Relaxed structures: Ti2SiTe6

Films of Ti2SiTe6 with (010) faces were cut to different thicknesses. Each has the bulk's composition, and bare surfaces. Indices refer to the conventional cell of the ordered crystal (C2/m). The in-plane lattice was held at the bulk's, and all atoms relaxed.

The (010) surface of Ti2SiTe6 (C2/m), 3.6 Å film, relaxed in PBE (GPAW):
18
Lattice="6.7039 0.0585 0 -0.5117 20.2498 0 0 0 14.8151" pbc="T T F"
Te 5.248 1.59 5.973
Te 1.278 5.105 6.041
Te 5.062 8.587 5.999
Te 1.13 11.721 5.999
Te 4.914 15.203 6.041
Te 0.944 18.719 5.973
Si 0 0 7.396
Ti -0.08 3.29 7.4
Ti 6.528 6.893 7.415
Si -0.256 10.125 7.42
Ti -0.336 13.415 7.415
Ti 6.273 17.018 7.4
Te 1.386 1.597 8.816
Te 5.17 5.078 8.774
Te 1.2 8.594 8.842
Te 4.992 11.715 8.842
Te 1.022 15.23 8.774
Te 4.807 18.712 8.816

The (010) surface of Ti2SiTe6 (C2/m), 5.4 Å film, relaxed in PBE (GPAW):
27
Lattice="6.7039 0.0585 0 -0.5117 20.2498 0 0 0 16.6302" pbc="T T F"
Te 5.717 1.101 5.891
Te 0.475 19.207 5.891
Te 5.471 7.992 6.073
Te 0.721 12.316 6.073
Te 1.529 5.49 6.264
Te 4.663 14.818 6.264
Ti 0.142 3.414 6.896
Si -0.256 10.125 6.859
Ti 6.05 16.894 6.896
Si 0 0 8.315
Te 1.906 1.968 8.315
Te 4.791 4.538 8.315
Ti -0.049 6.641 8.315
Te 1.582 8.984 8.315
Te 4.61 11.324 8.315
Ti 6.241 13.667 8.315
Te 1.402 15.771 8.315
Te 4.286 18.341 8.315
Ti 0.142 3.414 9.734
Ti 6.05 16.894 9.734
Si -0.256 10.125 9.771
Te 1.529 5.49 10.366
Te 4.663 14.818 10.366
Te 5.471 7.992 10.558
Te 0.721 12.316 10.558
Te 5.717 1.101 10.739
Te 0.475 19.207 10.739

The (010) surface of Ti2SiTe6 (C2/m), 7.3 Å film, relaxed in PBE (GPAW):
36
Lattice="6.7039 0.0585 0 -0.5117 20.2498 0 0 0 18.4453" pbc="T T F"
Te 0.775 5.109 5.746
Te 5.417 15.2 5.746
Te 5.128 1.378 5.816
Te 5.216 8.267 5.757
Te 0.976 12.042 5.757
Te 1.064 18.93 5.816
Si -0.256 10.125 6.869
Ti 6.369 3.319 7.131
Ti -0.177 16.989 7.131
Si 0 0 7.312
Ti 6.456 6.852 7.682
Ti -0.264 13.456 7.682
Te 1.568 8.758 8.009
Te 4.624 11.55 8.009
Te 1.47 1.841 8.508
Te 4.722 18.467 8.508
Te 4.86 4.731 8.727
Te 1.332 15.577 8.727
Te 1.588 5.452 9.718
Te 4.605 14.856 9.718
Te 4.978 8.342 9.937
Te 1.214 11.966 9.937
Te 4.88 1.426 10.436
Te 1.312 18.883 10.436
Ti -0.008 3.331 10.763
Ti 6.2 16.977 10.763
Si -0.256 10.125 11.133
Ti 0.079 6.864 11.314
Ti 6.113 13.444 11.314
Si 0 0 11.577
Te 1.32 8.805 12.629
Te 4.872 11.503 12.629
Te 1.232 1.917 12.689
Te 5.673 5.075 12.699
Te 0.52 15.233 12.699
Te 4.96 18.391 12.689
